Relaxed structures: Mn4SnSe8

In Mn4SnSe8, the spins of the Mn atoms were started parallel, alternating in sign from one plane of Mn to the next, or absent. Indices refer to the conventional cell of the ordered crystal (R-3m). The atoms, the lattice and the sizes of the moments relaxed in each state.

Mn4SnSe8 (R-3m), spins ferromagnetic, relaxed in PBEsol (GPAW):
{"group": "R-3m", "cell": {"a": 7.044, "c": 20.394}, "sites": [["Mn", "3a", 0, 0, 0], ["Mn", "9e", 0, 0.5, 0], ["Se", "6c", 0, 0, 0.2656], ["Se", "18h", 0.0036, 0.5018, 0.2647], ["Sn", "3b", 0, 0, 0.5]]}

Mn4SnSe8 (started in R-3m), spins alternating (10-10) planes, relaxed in r2SCAN (VASP):
{"group": "C2/m", "cell": {"a": 12.658, "b": 7.346, "c": 7.931, "beta": 122.42}, "sites": [["Mn", "2a", 0, 0, 0], ["Mn", "2b", 0, 0.5, 0], ["Mn", "4e", 0.25, 0.25, 0], ["Se", "4i", 0.2357, 0.5, 0.2062], ["Se", "4i", 0.2382, 0, 0.2128], ["Se", "8j", 0.0124, 0.253, 0.7869], ["Sn", "2d", 0, 0.5, 0.5]]}

Mn4SnSe8 (started in R-3m), spins alternating (10-10) planes, relaxed in PBEsol (GPAW):
{"group": "C2/m", "cell": {"a": 12.263, "b": 7.063, "c": 8.012, "beta": 121.11}, "sites": [["Mn", "2a", 0, 0, 0], ["Mn", "2b", 0, 0.5, 0], ["Mn", "4e", 0.25, 0.25, 0], ["Se", "4i", 0.2341, 0.5, 0.2012], ["Se", "4i", 0.2356, 0, 0.2021], ["Se", "8j", 0.0173, 0.2522, 0.7958], ["Sn", "2d", 0, 0.5, 0.5]]}

Mn4SnSe8 (R-3m), no spin, relaxed in r2SCAN (VASP):
{"group": "R-3m", "cell": {"a": 6.815, "c": 21.038}, "sites": [["Mn", "3a", 0, 0, 0], ["Mn", "9e", 0, 0.5, 0], ["Se", "6c", 0, 0, 0.2664], ["Se", "18h", 0.0001, 0.5001, 0.733], ["Sn", "3b", 0, 0, 0.5]]}

Mn4SnSe8 (R-3m), no spin, relaxed in PBEsol (GPAW):
{"group": "R-3m", "cell": {"a": 6.665, "c": 21.544}, "sites": [["Mn", "3a", 0, 0, 0], ["Mn", "9e", 0, 0.5, 0], ["Se", "6c", 0, 0, 0.267], ["Se", "18h", 0.0012, 0.5006, 0.2674], ["Sn", "3b", 0, 0, 0.5]]}
